Relaxed structures: TlSe

In TlSe, every Se atom was replaced by S or Te. Each began in the structure of TlSe, and the atoms and the lattice relaxed within its symmetry.

TlSe (I4/mcm), relaxed in PBEsol (VASP):
{"group": "I4/mcm", "cell": {"a": 7.947, "c": 6.97}, "sites": [["Se", "8h", 0.1834, 0.3166, 0], ["Tl", "4a", 0, 0, 0.25], ["Tl", "4b", 0, 0.5, 0.25]]}

TlSe (I4/mcm), relaxed in BLYP (SIESTA):
{"group": "I4/mcm", "cell": {"a": 8.6, "c": 7.435}, "sites": [["Se", "8h", 0.1736, 0.3264, 0], ["Tl", "4a", 0, 0, 0.25], ["Tl", "4b", 0, 0.5, 0.25]]}

TlS (I4/mcm), relaxed in r2SCAN (VASP):
{"group": "I4/mcm", "cell": {"a": 7.874, "c": 6.898}, "sites": [["S", "8h", 0.1716, 0.3284, 0], ["Tl", "4a", 0, 0, 0.25], ["Tl", "4b", 0, 0.5, 0.25]]}

TlS (I4/mcm), relaxed in PBEsol (VASP):
{"group": "I4/mcm", "cell": {"a": 7.709, "c": 6.809}, "sites": [["S", "8h", 0.1761, 0.3239, 0], ["Tl", "4a", 0, 0, 0.25], ["Tl", "4b", 0, 0.5, 0.25]]}

TlS (I4/mcm), relaxed in BLYP (SIESTA):
{"group": "I4/mcm", "cell": {"a": 8.321, "c": 7.224}, "sites": [["S", "8h", 0.1681, 0.3319, 0], ["Tl", "4a", 0, 0, 0.25], ["Tl", "4b", 0, 0.5, 0.25]]}

TlTe (I4/mcm), relaxed in r2SCAN (VASP):
{"group": "I4/mcm", "cell": {"a": 8.623, "c": 7.39}, "sites": [["Te", "8h", 0.1845, 0.3155, 0], ["Tl", "4a", 0, 0, 0.25], ["Tl", "4b", 0, 0.5, 0.25]]}

TlTe (I4/mcm), relaxed in PBEsol (VASP):
{"group": "I4/mcm", "cell": {"a": 8.345, "c": 7.221}, "sites": [["Te", "8h", 0.1939, 0.3061, 0], ["Tl", "4a", 0, 0, 0.25], ["Tl", "4b", 0, 0.5, 0.25]]}

TlTe (I4/mcm), relaxed in BLYP (SIESTA):
{"group": "I4/mcm", "cell": {"a": 9.104, "c": 7.766}, "sites": [["Te", "8h", 0.1814, 0.3186, 0], ["Tl", "4a", 0, 0, 0.25], ["Tl", "4b", 0, 0.5, 0.25]]}

TlTe (I4/mcm), held on the lattice of TlSe, relaxed in r2SCAN (VASP):
{"group": "I4/mcm", "cell": {"a": 8.147, "c": 7.084}, "sites": [["Te", "8h", 0.1968, 0.3032, 0], ["Tl", "4a", 0, 0, 0.25], ["Tl", "4b", 0, 0.5, 0.25]]}

TlTe (I4/mcm), held on the lattice of TlSe, relaxed in PBEsol (VASP):
{"group": "I4/mcm", "cell": {"a": 7.95, "c": 6.97}, "sites": [["Te", "8h", 0.2059, 0.2941, 0], ["Tl", "4a", 0, 0, 0.25], ["Tl", "4b", 0, 0.5, 0.25]]}

TlTe (I4/mcm), held on the lattice of TlSe, relaxed in BLYP (SIESTA):
{"group": "I4/mcm", "cell": {"a": 8.6, "c": 7.435}, "sites": [["Te", "8h", 0.1941, 0.3059, 0], ["Tl", "4a", 0, 0, 0.25], ["Tl", "4b", 0, 0.5, 0.25]]}
